Tetragonal ScAu2Zn from first principles

The starting structure is a calculated one from the Alexandria database (agm003171530).

Structure relaxed by PBEsol in our DFT code. Relaxed separately: the machine-learned potential MACE-MPA-0.

Computing times, on virtual CPUs of a shared AMD EPYC server
Method | k-points | One run
PBEsol (our DFT code) | 12×12×6 | 24 s on 1 CPU
r2SCAN (our DFT code) | 12×12×6 | 36 s on 1 CPU
OFR2 (VASP) | 12×12×6 | not given
HSE06 (our DFT code) | 10×10×5 | 33 s on 4 CPUs
HISS (our DFT code) | 10×10×5 | 30 s on 4 CPUs
MACE-MPA-0 | n/a | under 1 s on 1 CPU
One run is the wall time to compute the 4-atom cell from scratch, at fixed geometry with those k-points, plus any analysis of its bands, orbitals and charges, which differs between methods.

The plasma energy is the unscreened one, from the bands' slopes on the Fermi surface, which was sampled on a fine grid of its own, and not on the k-mesh. It is not the plasmon's energy, which is shifted by transitions between bands. Among metals that have been measured, Drude fits to optical data mostly come within 10% of such values for simple and noble metals. They are up to about 40% lower for transition metals and their compounds, and lower still for strongly correlated ones. The mean over directions is a root mean square. Spin-orbit coupling can matter with Au: in tests on metals with 5d elements, it lowered the plasma energy by 5% typically and 17% at most. The resistivity is only the part that phonons cause in a perfect, ordered crystal, by the Boltzmann equation with harmonic phonons and no thermal expansion. In tests, half of 74 compounds measured 1.1 to 2 times r2SCAN's value, or 1.2 to 2.1 times PBEsol's, in part from their defects. A quarter measured more, carbides often several times as much, and a few about a third less than was computed. Spin-orbit coupling is left out, and can matter with Au: in tests with Ta, W, Re, Ir and Pt, leaving it out put the resistivity 4 to 36% low. The mean over directions is the inverse of the mean conductivity, and is near a polycrystal's value.

The crystal is tetragonal, P4/mmm (No. 123), with a = 3.254 Å, c = 6.450 Å. Its sites are Sc 1a (0, 0, 0); Zn 1b (0, 0, 1/2); Au 2h (1/2, 1/2, 0.264).

Property | PBEsol | MACE-MPA-0
Formation energy (eV/atom) | −0.581 | −0.566
Volume per atom (Å³) | 17.07 | 17.74
Resistivity from phonons at 300 K (mean over directions), in μΩ cm | 17.1 | n/a
Drude plasma energy (mean over directions), in eV | 6.05 | n/a

It has no band gap in PBEsol. It has none in HSE06 or HISS either.

At 0 K, PBEsol finds no imaginary vibration in a supercell of 128 atoms, though r2SCAN in our DFT code finds an imaginary vibration in a supercell of 128 atoms, which may only come from too few k-points.